Relaxed structures: Pt3PdGeSi3

The amount of As in strained Pt3PdGeSi3 was varied, by putting it in place of one Si atom (next to 2 Pd, 4 Pt and 2 Si) in cells of 32 and 16 atoms. In each cell the atoms and the lattice normal to the strained plane relaxed.

Pt3PdGeSi3 (Pm), under +1.5% of biaxial strain in the (100) plane (on the ordered crystal's own axes), relaxed in PBEsol (VASP):
{"group": "Pm", "cell": {"a": 5.535, "b": 3.643, "c": 6.086, "beta": 90.05}, "sites": [["Ge", "1b", 0.8201, 0.5, 0.414], ["Pd", "1a", 0.0028, 0, 0.1831], ["Pt", "1a", 0.4916, 0, 0.3014], ["Pt", "1b", 0.0026, 0.5, 0.8137], ["Pt", "1b", 0.4971, 0.5, 0.7], ["Si", "1a", 0.1827, 0, 0.5869], ["Si", "1a", 0.6814, 0, 0.9168], ["Si", "1b", 0.3215, 0.5, 0.084]]}

Pt3PdGeSi3 (Pm), under +1.5% of biaxial strain in the (100) plane (on the ordered crystal's own axes), relaxed in LAK (VASP):
{"group": "Pm", "cell": {"a": 5.721, "b": 3.643, "c": 6.086, "beta": 90.22}, "sites": [["Ge", "1b", 0.8182, 0.5, 0.42], ["Pd", "1a", 0.996, 0, 0.1855], ["Pt", "1a", 0.4828, 0, 0.2968], ["Pt", "1b", 0.0134, 0.5, 0.8103], ["Pt", "1b", 0.5043, 0.5, 0.7048], ["Si", "1a", 0.1813, 0, 0.584], ["Si", "1a", 0.678, 0, 0.9205], ["Si", "1b", 0.3259, 0.5, 0.0781]]}

As substituting for Si (next to 2 Pd, 4 Pt and 2 Si) in Pt3PdGeSi3 (Pm), under +1.5% of biaxial strain in the (100) plane (on the ordered crystal's own axes), 8.33% As, relaxed in PBEsol (VASP):
32
Lattice="0 6.0813 -5.5749 0 6.091 5.5587 7.2867 -0.0048 -5.5668" pbc="T T T"
Si 7.276 6.592 -7.357
Si 3.65 6.593 -7.315
Ge 5.46 3.548 -6.58
Pd 7.241 4.958 -5.575
Pt 1.822 7.208 -5.566
Pt 5.46 7.22 -5.562
Pd 3.639 4.958 -5.548
Si 3.645 8.587 -4.555
Si 3.638 2.519 -4.55
Si 7.285 2.501 -4.547
Si 1.822 5.581 -3.785
Si 5.448 5.574 -3.786
Si 5.482 11.66 -3.795
Pt 5.432 1.808 -2.807
Pt 1.822 1.863 -2.769
Pt 7.197 4.206 -2.815
Pt 0.017 4.255 -2.837
Pt 3.626 4.255 -2.837
Pt 1.822 7.91 -2.83
Pt 5.498 7.894 -2.815
Pt 3.733 10.292 -2.823
Si 3.654 6.597 -1.79
Si 7.28 6.598 -1.748
Ge 1.822 9.667 -1.056
Ge 1.822 3.581 -0.983
Ge 5.47 3.553 -1.014
Pd 3.689 4.963 -0.008
Pt 5.47 7.225 0.005
Pt 1.822 7.286 -0.035
Pd 0.005 11.049 0.01
Si 0.005 8.61 1.009
As 1.822 5.566 1.768

As substituting for Si (next to 2 Pd, 4 Pt and 2 Si) in Pt3PdGeSi3 (Pm), under +1.5% of biaxial strain in the (100) plane (on the ordered crystal's own axes), 16.7% As, relaxed in PBEsol (VASP):
16
Lattice="3.6433 -0.002 -5.6006 3.6433 0.002 5.6006 -3.6433 -6.0862 0.0112" pbc="T T T"
Pt 1.822 -4.263 -2.838
Pt 3.726 -1.874 -2.82
Si 0.011 -5.57 -1.751
Ge 1.822 -2.524 -1.06
Pt -1.822 -4.938 0.034
Pt 1.822 -4.893 -0.028
Pd 0.06 -1.132 0.008
Pd 3.583 -1.132 0.008
Si 0.012 -3.569 1.037
Si 3.631 -3.569 1.037
Si 1.822 -0.495 1.802
As 5.465 -0.529 1.778
Pt 1.822 -4.25 2.831
Pt 3.561 -1.872 2.781
Si -0.011 -5.568 3.85
Ge 1.822 -2.507 4.623

As substituting for Si (next to 2 Pd, 4 Pt and 2 Si) in Pt3PdGeSi3 (Pm), under +1.5% of biaxial strain in the (100) plane (on the ordered crystal's own axes), 16.7% As, relaxed in LAK (VASP):
16
Lattice="3.6433 -0.004 -5.8274 3.6433 0.004 5.8274 -3.6433 -6.0862 0.0091" pbc="T T T"
Pt 3.722 -1.861 -3.001
Pt 1.822 -4.295 -2.907
Si 0.027 -5.596 -1.853
Ge 1.822 -2.563 -1.101
Pt 1.822 -4.853 0.036
Pd 0.051 -1.134 -0.05
Pd 3.592 -1.134 -0.05
Pt -1.822 -4.907 0.131
Si 0.013 -3.545 1.059
Si 3.63 -3.545 1.059
Si 1.822 -0.472 1.899
As 5.465 -0.491 1.87
Pt 3.564 -1.857 2.827
Pt 1.822 -4.298 3.039
Si -0.027 -5.592 3.974
Ge 1.822 -2.54 4.794
